Orthorhombic HfV3O8 from first principles

HfV3O8 was derived from HfZr3O8 (Pmm2; itself made from ZrO2 by substitution) by replacing Zr by V.

PBE: plane-wave DFT (VASP), gave the structure
CHGNet 0.3.0: machine-learned potential, relaxed for itself

Computing times, on virtual CPUs of a shared server
Method | k-points | One run
PBE (VASP) | 9×4×6 | 2.4 min on 8 CPUs
CHGNet 0.3.0 | n/a | under 1 s on 1 CPU
One run is the wall time to compute the 12-atom cell from scratch, at fixed geometry with those k-points, plus any analysis of its bands, orbitals and charges, which differs between methods.

An atom moved by 0.8 Å as the cell relaxed, so its bonds may not be those that it was built with. The cell's proportions changed by 45% as it relaxed. A machine-learned potential finds that this structure, once disturbed, distorts and gains at least 14 meV per atom. PBE often misses the gap of magnetic compounds like this one. The density of states is a broadened average over interpolated bands, and can be 20% or more from the value at the Fermi level itself. The spins were started parallel, and another order may lie lower.

Property | Method and value
Formation energy (eV/atom) | PBE gives −2.548
Spin moment per atom (μB) | PBE gives 0.25
Volume per atom (Å³) | PBE gives 12.56, CHGNet 0.3.0 gives 12.66
Density of states within 0.4 eV of E_F (states/eV per atom) | PBE gives 0.41

It has no band gap in PBE, and the states at the Fermi level are mainly V d.

At 0 K, CHGNet 0.3.0 finds it unstable, with imaginary vibration at the zone centre (down to 267i cm⁻¹).

The crystal is orthorhombic (Pmm2). Its primitive cell in POSCAR format:
HfV3O8
1.0
3.8266 0 0
0 6.1081 0
0 0 6.4473
O V Hf
8 3 1
Direct
0.5 0 0.5723
0.5 0 0.1738
0 0.2451 0.3302
0 0.2251 0.9167
0.5 0.5 0.5686
0.5 0.5 0.1796
0 0.7549 0.3302
0 0.7749 0.9167
0 0 0.0839
0.5 0.246 0.4226
0.5 0.754 0.4226
0 0.5 0.0829